Relaxed structures: RbKTiCl6

In RbKTiCl6, one Ti atom in 4 was replaced by V, Sn or Sb. All runs used one cell of 36 atoms, in which the atoms and the lattice relaxed.

RbKTiCl6 (F-43m), relaxed in PBEsol (GPAW):
{"group": "F-43m", "cell": {"a": 9.782}, "sites": [["Cl", "24f", 0, 0, 0.2389], ["K", "4d", 0.25, 0.25, 0.75], ["Rb", "4c", 0.25, 0.25, 0.25], ["Ti", "4a", 0, 0, 0]]}

V substituting for Ti in RbKTiCl6 (F-43m), 1 in 4, spin-polarized, relaxed in PBEsol (GPAW):
{"group": "P-43m", "cell": {"a": 9.764}, "sites": [["Cl", "6f", 0, 0, 0.2359], ["Cl", "6g", 0.2392, 0.5, 0.5], ["Cl", "12h", 0, 0.2606, 0.5], ["K", "4e", 0.2495, 0.2495, 0.7506], ["Rb", "4e", 0.2497, 0.2497, 0.2497], ["Ti", "3c", 0, 0.5, 0.5], ["V", "1a", 0, 0, 0]]}

Sn substituting for Ti in RbKTiCl6 (F-43m), 1 in 4, relaxed in PBEsol (GPAW):
{"group": "P-43m", "cell": {"a": 9.836}, "sites": [["Cl", "6f", 0, 0, 0.248], ["Cl", "6g", 0.2381, 0.5, 0.5], ["Cl", "12h", 0, 0.2626, 0.5], ["K", "4e", 0.2518, 0.2518, 0.7482], ["Rb", "4e", 0.2513, 0.2513, 0.2513], ["Sn", "1a", 0, 0, 0], ["Ti", "3c", 0, 0.5, 0.5]]}

Sb substituting for Ti in RbKTiCl6 (F-43m), 1 in 4, spin-polarized, relaxed in PBEsol (GPAW):
{"group": "P-43m", "cell": {"a": 9.854}, "sites": [["Cl", "6f", 0, 0, 0.254], ["Cl", "6g", 0.2379, 0.5, 0.5], ["Cl", "12h", 0, 0.2631, 0.5], ["K", "4e", 0.2529, 0.2529, 0.7471], ["Rb", "4e", 0.2517, 0.2517, 0.2517], ["Sb", "1a", 0, 0, 0], ["Ti", "3c", 0, 0.5, 0.5]]}
